Relaxed structures: Cd3Zn2SSe4

One point defect at a time was put into Cd3Zn2SSe4: Zn vacancy (site 1 of 2); Se vacancy (next to 3 Cd and 1 Zn); Se interstitial. The perfect cell has 30 atoms. Its lattice was held, and the atoms relaxed.

Cd3Zn2SSe4 (Cm), relaxed in r2SCAN:
{"group": "Cm", "cell": {"a": 7.199, "b": 4.156, "c": 17.306, "beta": 97.97}, "sites": [["Cd", "2a", 0.302, 0.5, 0.4062], ["Cd", "2a", 0.4028, 0, 0.2082], ["Cd", "2a", 0.4978, 0.5, 0.9938], ["S", "2a", 0.4519, 0, 0.3559], ["Se", "2a", 0.0492, 0, 0.1475], ["Se", "2a", 0.1444, 0.5, 0.9337], ["Se", "2a", 0.2494, 0, 0.7479], ["Se", "2a", 0.3537, 0.5, 0.561], ["Zn", "2a", 0.0971, 0.5, 0.791], ["Zn", "2a", 0.2016, 0, 0.6047]]}

Cd3Zn2SSe4 (Cm), relaxed in PBEsol:
{"group": "Cm", "cell": {"a": 7.147, "b": 4.126, "c": 17.162, "beta": 97.98}, "sites": [["Cd", "2a", 0.0021, 0, 0.0058], ["Cd", "2a", 0.0971, 0.5, 0.7916], ["Cd", "2a", 0.1981, 0, 0.5942], ["S", "2a", 0.0481, 0.5, 0.644], ["Se", "2a", 0.1464, 0, 0.4393], ["Se", "2a", 0.2506, 0.5, 0.2521], ["Se", "2a", 0.3555, 0, 0.0659], ["Se", "2a", 0.4507, 0.5, 0.8522], ["Zn", "2a", 0.2986, 0.5, 0.3958], ["Zn", "2a", 0.4029, 0, 0.2091]]}

Cd3Zn2SSe4 (Cm), relaxed in r2SCAN+D3(BJ)-ATM:
{"group": "Cm", "cell": {"a": 7.167, "b": 4.138, "c": 17.244, "beta": 97.96}, "sites": [["Cd", "2a", 0.3021, 0.5, 0.4064], ["Cd", "2a", 0.4029, 0, 0.2084], ["Cd", "2a", 0.4978, 0.5, 0.9938], ["S", "2a", 0.452, 0, 0.356], ["Se", "2a", 0.0492, 0, 0.1475], ["Se", "2a", 0.1444, 0.5, 0.9335], ["Se", "2a", 0.2494, 0, 0.7478], ["Se", "2a", 0.3537, 0.5, 0.5611], ["Zn", "2a", 0.097, 0.5, 0.7908], ["Zn", "2a", 0.2016, 0, 0.6047]]}

A neutral Zn vacancy (site 1 of 2) in Cd3Zn2SSe4 (Cm), 30-atom cell, spin-polarized, relaxed in r2SCAN:
29
Lattice="6.2343 -3.5994 0 6.2343 3.5994 0 -2.0781 1.1998 17.1384" pbc="T T T"
Se -0.007 0.004 2.496
Se 4.157 -0.008 2.492
Se 8.32 0.003 2.492
Cd 2.078 -1.2 3.554
Cd 6.237 -1.198 3.557
Cd 4.156 2.397 3.557
S 2.074 -1.197 6.093
S 6.235 -1.197 6.097
S 4.154 2.398 6.097
Cd 4.153 -2.398 6.985
Cd 2.076 1.2 6.994
Cd 6.233 1.202 6.994
Se 4.144 -2.393 9.642
Se 2.074 1.193 9.649
Se 6.238 1.206 9.649
Zn 4.153 0.001 10.448
Zn 8.31 0.002 10.448
Zn -0.007 0.004 10.45
Se 8.313 -0.065 12.87
Se -0.048 0.028 12.87
Se 4.213 0.033 12.87
Zn 6.235 -1.205 13.55
Zn 4.161 2.402 13.55
Se 2.083 -1.203 15.702
Se 6.236 -1.202 16.034
Se 4.159 2.399 16.034
Cd 4.049 -2.338 16.972
Cd 2.082 1.071 16.966
Cd 6.348 1.261 16.966

A neutral Zn vacancy (site 1 of 2) in Cd3Zn2SSe4 (Cm), 30-atom cell, spin-polarized, relaxed in PBEsol:
29
Lattice="6.1894 -3.5734 0 6.1894 3.5734 0 -2.0631 1.1911 16.9955" pbc="T T T"
Se -0.01 0.006 2.465
Se 4.127 -0.011 2.464
Se 8.262 0.005 2.464
Cd 2.06 -1.189 3.525
Cd 6.194 -1.189 3.528
Cd 4.127 2.378 3.528
S 2.059 -1.189 6.045
S 6.192 -1.189 6.049
S 4.125 2.379 6.049
Cd 4.125 -2.381 6.928
Cd 2.063 1.19 6.939
Cd 6.19 1.192 6.939
Se 4.118 -2.377 9.569
Se 2.062 1.185 9.576
Se 6.194 1.196 9.576
Zn -0.007 0.004 10.374
Zn 4.128 0.001 10.375
Zn 8.252 -0.002 10.375
Se -0.013 0.008 12.791
Se 4.141 0.006 12.793
Se 8.255 -0.016 12.793
Zn 6.192 -1.192 13.421
Zn 4.128 2.38 13.421
Se 2.063 -1.191 15.5
Se 6.19 -1.192 15.899
Se 4.128 2.382 15.899
Cd 3.999 -2.309 16.816
Cd 2.065 1.045 16.815
Cd 6.317 1.263 16.815

A neutral Zn vacancy (site 1 of 2) in Cd3Zn2SSe4 (Cm), 30-atom cell, spin-polarized, relaxed in r2SCAN+D3(BJ)-ATM:
29
Lattice="6.2068 -3.5835 0 6.2068 3.5835 0 -2.0689 1.1945 17.0773" pbc="T T T"
Se -0.008 0.005 2.478
Se 4.138 -0.01 2.475
Se 8.285 0.005 2.475
Cd 2.068 -1.194 3.543
Cd 6.21 -1.192 3.544
Cd 4.138 2.385 3.544
S 2.064 -1.192 6.073
S 6.207 -1.191 6.075
S 4.135 2.387 6.075
Cd 4.135 -2.387 6.965
Cd 2.067 1.195 6.976
Cd 6.205 1.196 6.976
Se 4.128 -2.383 9.613
Se 2.065 1.191 9.62
Se 6.208 1.2 9.62
Zn -0.005 0.003 10.421
Zn 4.132 -0.001 10.419
Zn 8.273 0.006 10.419
Se -0.029 0.017 12.836
Se 4.175 0.021 12.835
Se 8.276 -0.043 12.835
Zn 6.208 -1.199 13.5
Zn 4.142 2.39 13.5
Se 2.074 -1.198 15.603
Se 6.21 -1.197 15.977
Se 4.141 2.388 15.977
Cd 4.021 -2.321 16.904
Cd 2.073 1.053 16.899
Cd 6.331 1.262 16.899

A neutral Se vacancy (next to 3 Cd and 1 Zn) in Cd3Zn2SSe4 (Cm), 30-atom cell, relaxed in r2SCAN:
29
Lattice="6.2343 -3.5994 0 6.2343 3.5994 0 -2.0781 1.1998 17.1384" pbc="T T T"
Se -0.007 0.004 2.444
Se 4.155 -0.007 2.445
Se 8.318 0.004 2.445
Cd 2.087 -1.205 3.497
Cd 6.223 -1.205 3.497
Cd 4.156 2.412 3.497
S 2.075 -1.198 6.077
S 6.24 -1.197 6.077
S 4.157 2.393 6.077
Cd 4.157 -2.4 6.927
Cd 2.079 1.199 6.941
Cd 6.236 1.2 6.941
Se 4.15 -2.396 9.638
Se 2.078 1.195 9.647
Se 6.239 1.203 9.647
Zn -0.017 0.01 10.399
Zn 4.17 0.007 10.4
Zn 8.313 -0.015 10.4
Se -0.011 0.007 12.902
Se 4.168 0.006 12.902
Se 8.314 -0.013 12.902
Zn 2.078 -1.2 13.225
Zn 6.235 -1.2 13.795
Zn 4.157 2.399 13.795
Se 6.234 -1.2 16.197
Se 4.156 2.4 16.197
Cd 3.66 -2.113 16.903
Cd 2.078 0.628 16.905
Cd 6.73 1.486 16.905

A neutral Se vacancy (next to 3 Cd and 1 Zn) in Cd3Zn2SSe4 (Cm), 30-atom cell, relaxed in PBEsol:
29
Lattice="6.1894 -3.5734 0 6.1894 3.5734 0 -2.0631 1.1911 16.9955" pbc="T T T"
Se -0.007 0.004 2.414
Se 4.125 -0.006 2.415
Se 8.257 0.004 2.415
Cd 2.074 -1.198 3.467
Cd 6.176 -1.198 3.466
Cd 4.126 2.398 3.466
S 2.06 -1.189 6.02
S 6.196 -1.188 6.019
S 4.127 2.375 6.019
Cd 4.128 -2.383 6.862
Cd 2.064 1.19 6.878
Cd 6.19 1.191 6.878
Se 4.121 -2.379 9.55
Se 2.062 1.189 9.56
Se 6.191 1.193 9.56
Zn -0.012 0.007 10.312
Zn 4.134 0.004 10.314
Zn 8.253 -0.008 10.314
Se -0.014 0.008 12.801
Se 4.142 0.007 12.802
Se 8.254 -0.018 12.802
Zn 2.064 -1.192 13.178
Zn 6.191 -1.192 13.681
Zn 4.128 2.382 13.681
Se 6.19 -1.191 16.079
Se 4.126 2.382 16.079
Cd 3.631 -2.097 16.753
Cd 2.063 0.62 16.755
Cd 6.684 1.476 16.755

A neutral Se vacancy (next to 3 Cd and 1 Zn) in Cd3Zn2SSe4 (Cm), 30-atom cell, relaxed in r2SCAN+D3(BJ)-ATM:
29
Lattice="6.2068 -3.5835 0 6.2068 3.5835 0 -2.0689 1.1945 17.0773" pbc="T T T"
Se -0.007 0.004 2.423
Se 4.137 -0.006 2.422
Se 8.28 0.004 2.422
Cd 2.079 -1.2 3.481
Cd 6.195 -1.2 3.481
Cd 4.137 2.402 3.481
S 2.065 -1.193 6.051
S 6.213 -1.192 6.052
S 4.138 2.383 6.052
Cd 4.139 -2.39 6.905
Cd 2.07 1.194 6.92
Cd 6.208 1.194 6.92
Se 4.132 -2.386 9.606
Se 2.068 1.19 9.616
Se 6.21 1.197 9.616
Zn -0.015 0.009 10.367
Zn 4.149 0.006 10.369
Zn 8.277 -0.013 10.369
Se -0.012 0.007 12.863
Se 4.15 0.006 12.864
Se 8.277 -0.014 12.864
Zn 2.069 -1.195 13.214
Zn 6.207 -1.195 13.748
Zn 4.139 2.389 13.748
Se 6.207 -1.195 16.145
Se 4.138 2.389 16.145
Cd 3.638 -2.1 16.83
Cd 2.069 0.616 16.829
Cd 6.708 1.483 16.829

A neutral Se interstitial in Cd3Zn2SSe4 (Cm), 30-atom cell, relaxed in r2SCAN:
31
Lattice="6.2343 -3.5994 0 6.2343 3.5994 0 -2.0781 1.1998 17.1384" pbc="T T T"
Se 4.148 -1.144 1.297
Se 8.2 -0.261 2.454
Se 6.337 3.347 2.455
Se 4.15 -0.206 3.486
Cd 4.153 2.432 3.475
Cd 6.395 -1.61 3.763
Cd 8.138 1.984 3.752
S 4.16 2.335 6.045
S 8.25 2.237 6.24
S 6.289 -1.356 6.253
Cd 2.167 1.063 6.955
Cd 6.146 1.069 6.984
Cd 10.386 1.082 6.975
Se 4.146 -2.323 9.588
Se 2.098 1.254 9.564
Se 6.23 1.273 9.593
Zn 8.311 0.049 10.257
Zn -0.005 0.096 10.253
Zn 4.168 0.088 10.29
Se 8.313 0.087 12.684
Se 0.012 0.175 12.679
Se 4.15 0.17 12.706
Zn 2.076 -1.101 13.233
Zn 6.193 -1.022 13.44
Zn 4.207 2.583 13.431
Se 2.08 -1.046 15.625
Se 6.141 -0.811 15.863
Se 4.261 2.792 15.857
Cd 2.086 1.551 16.351
Cd 4.108 -1.994 16.994
Cd 6.288 1.605 16.995

A neutral Se interstitial in Cd3Zn2SSe4 (Cm), 30-atom cell, relaxed in PBEsol:
31
Lattice="6.1894 -3.5734 0 6.1894 3.5734 0 -2.0631 1.1911 16.9955" pbc="T T T"
Se 4.115 -1.188 1.263
Se 8.132 -0.253 2.437
Se 6.295 3.332 2.44
Cd 4.121 2.405 3.425
Se 4.116 -0.215 3.452
Cd 6.345 -1.594 3.747
Cd 8.076 1.97 3.732
S 4.129 2.298 5.978
S 6.238 -1.356 6.214
S 8.193 2.21 6.197
Cd 2.153 1.046 6.888
Cd 10.309 1.05 6.905
Cd 6.098 1.053 6.918
Se 4.114 -2.313 9.502
Se 2.084 1.237 9.479
Se 6.186 1.259 9.509
Zn 8.251 0.04 10.163
Zn -0.007 0.09 10.16
Zn 4.14 0.079 10.198
Se 8.254 0.082 12.581
Se 0.01 0.176 12.577
Se 4.125 0.17 12.605
Zn 2.061 -1.092 13.093
Zn 6.153 -1.017 13.344
Zn 4.174 2.563 13.332
Se 2.071 -1.017 15.478
Se 4.228 2.803 15.744
Se 6.106 -0.774 15.754
Cd 2.075 1.55 16.228
Cd 4.079 -1.939 16.866
Cd 6.251 1.638 16.866

A neutral Se interstitial in Cd3Zn2SSe4 (Cm), 30-atom cell, relaxed in r2SCAN+D3(BJ)-ATM:
31
Lattice="6.2068 -3.5835 0 6.2068 3.5835 0 -2.0689 1.1945 17.0773" pbc="T T T"
Se 4.13 -1.151 1.287
Se 8.15 -0.295 2.435
Se 6.319 3.298 2.437
Cd 4.133 2.395 3.44
Se 4.131 -0.237 3.483
Cd 8.1 1.93 3.75
Cd 6.366 -1.648 3.763
S 4.141 2.321 6.007
S 6.263 -1.357 6.239
S 8.209 2.219 6.224
Cd 2.166 1.052 6.931
Cd 6.108 1.058 6.96
Cd 10.338 1.067 6.952
Se 2.091 1.255 9.529
Se 4.126 -2.305 9.555
Se 6.203 1.275 9.559
Zn -0.006 0.104 10.214
Zn 8.274 0.053 10.219
Zn 4.152 0.095 10.254
Se 8.276 0.091 12.64
Se 0.011 0.185 12.633
Se 4.135 0.18 12.662
Zn 2.066 -1.088 13.166
Zn 6.166 -1.011 13.399
Zn 4.189 2.58 13.389
Se 2.073 -1.016 15.55
Se 6.116 -0.778 15.815
Se 4.244 2.811 15.807
Cd 2.08 1.563 16.295
Cd 4.085 -1.947 16.944
Cd 6.268 1.637 16.944
